Relaxed structures: WMo3Se2Te6

A uniaxial stress strained WMo3Se2Te6 along [1-100]. Positive strain is tensile. The atoms and the rest of the lattice relaxed, so that the only stress is the imposed one.

WMo3Se2Te6 (P3m1), relaxed in rev-vdW-DF2 (VASP):
{"group": "P3m1", "cell": {"a": 3.476, "c": 27.602}, "sites": [["Mo", "1a", 0, 0, 0.3773], ["Mo", "1c", "2/3", "1/3", 0.1198], ["Mo", "1c", "2/3", "1/3", 0.6195], ["Se", "1a", 0, 0, 0.0617], ["Se", "1a", 0, 0, 0.5614], ["Te", "1a", 0, 0, 0.1869], ["Te", "1a", 0, 0, 0.6866], ["Te", "1c", "2/3", "1/3", 0.3108], ["Te", "1c", "2/3", "1/3", 0.444], ["Te", "1c", "2/3", "1/3", 0.8104], ["Te", "1c", "2/3", "1/3", 0.9442], ["W", "1a", 0, 0, 0.8773]]}

WMo3Se2Te6 (P3m1), -3% uniaxial strain along [1-100], relaxed in rev-vdW-DF2 (VASP):
{"group": "Cm", "cell": {"a": 5.84, "b": 3.502, "c": 27.758, "beta": 90.02}, "sites": [["Mo", "2a", 0.167, 0.5, 0.3805], ["Mo", "2a", 0.1671, 0.5, 0.8802], ["Mo", "2a", 0.4999, 0.5, 0.6227], ["Se", "2a", 0.0034, 0, 0.4387], ["Se", "2a", 0.0035, 0, 0.9384], ["Te", "2a", 0.0032, 0, 0.3132], ["Te", "2a", 0.0033, 0, 0.8129], ["Te", "2a", 0.163, 0.5, 0.0555], ["Te", "2a", 0.1632, 0.5, 0.1898], ["Te", "2a", 0.1632, 0.5, 0.5559], ["Te", "2a", 0.1633, 0.5, 0.6894], ["W", "2a", 0.4998, 0.5, 0.1227]]}

WMo3Se2Te6 (P3m1), -1.5% uniaxial strain along [1-100], relaxed in rev-vdW-DF2 (VASP):
{"group": "Cm", "cell": {"a": 5.931, "b": 3.488, "c": 27.681, "beta": 90.01}, "sites": [["Mo", "2a", 0.0002, 0, 0.6227], ["Mo", "2a", 0.1666, 0.5, 0.3805], ["Mo", "2a", 0.1668, 0.5, 0.8802], ["Se", "2a", 0.0014, 0, 0.4387], ["Se", "2a", 0.0016, 0, 0.9383], ["Te", "2a", 0.0013, 0, 0.3133], ["Te", "2a", 0.0015, 0, 0.813], ["Te", "2a", 0.165, 0.5, 0.0556], ["Te", "2a", 0.1651, 0.5, 0.1897], ["Te", "2a", 0.1653, 0.5, 0.556], ["Te", "2a", 0.1653, 0.5, 0.6893], ["W", "2a", 0.5, 0.5, 0.1227]]}

WMo3Se2Te6 (P3m1), +1.5% uniaxial strain along [1-100], relaxed in rev-vdW-DF2 (VASP):
{"group": "Cm", "cell": {"a": 6.111, "b": 3.466, "c": 27.519, "beta": 90.0}, "sites": [["Mo", "2a", 0.3337, 0, 0.3805], ["Mo", "2a", 0.334, 0, 0.8802], ["Mo", "2a", 0.4996, 0.5, 0.6227], ["Se", "2a", 0.0016, 0, 0.4385], ["Se", "2a", 0.002, 0, 0.9382], ["Te", "2a", 0.0016, 0, 0.3135], ["Te", "2a", 0.002, 0, 0.8131], ["Te", "2a", 0.3314, 0, 0.6891], ["Te", "2a", 0.3315, 0, 0.5561], ["Te", "2a", 0.3315, 0, 0.1894], ["Te", "2a", 0.3316, 0, 0.0558], ["W", "2a", 0.4997, 0.5, 0.1227]]}

WMo3Se2Te6 (P3m1), +3% uniaxial strain along [1-100], relaxed in rev-vdW-DF2 (VASP):
{"group": "Cm", "cell": {"a": 6.202, "b": 3.457, "c": 27.431, "beta": 90.01}, "sites": [["Mo", "2a", 0.3339, 0, 0.8801], ["Mo", "2a", 0.334, 0, 0.3805], ["Mo", "2a", 0.4996, 0.5, 0.6227], ["Se", "2a", 0.003, 0, 0.9381], ["Se", "2a", 0.003, 0, 0.4384], ["Te", "2a", 0.0029, 0, 0.8132], ["Te", "2a", 0.0029, 0, 0.3136], ["Te", "2a", 0.3302, 0, 0.5563], ["Te", "2a", 0.3302, 0, 0.689], ["Te", "2a", 0.3302, 0, 0.056], ["Te", "2a", 0.3303, 0, 0.1894], ["W", "2a", 0.4997, 0.5, 0.1227]]}

WMo3Se2Te6 (P3m1), +3% uniaxial strain along [1-100], other dimensions held, relaxed in rev-vdW-DF2 (VASP):
{"group": "Cm", "cell": {"a": 6.202, "b": 3.476, "c": 27.601, "beta": 90.0}, "sites": [["Mo", "2a", 0.3337, 0, 0.8801], ["Mo", "2a", 0.3338, 0, 0.3805], ["Mo", "2a", 0.4997, 0.5, 0.6227], ["Se", "2a", 0.0023, 0, 0.9377], ["Se", "2a", 0.0024, 0, 0.438], ["Te", "2a", 0.0023, 0, 0.8137], ["Te", "2a", 0.0025, 0, 0.3141], ["Te", "2a", 0.3307, 0, 0.6885], ["Te", "2a", 0.3307, 0, 0.5567], ["Te", "2a", 0.3309, 0, 0.1888], ["Te", "2a", 0.331, 0, 0.0564], ["W", "2a", 0.5, 0.5, 0.1227]]}
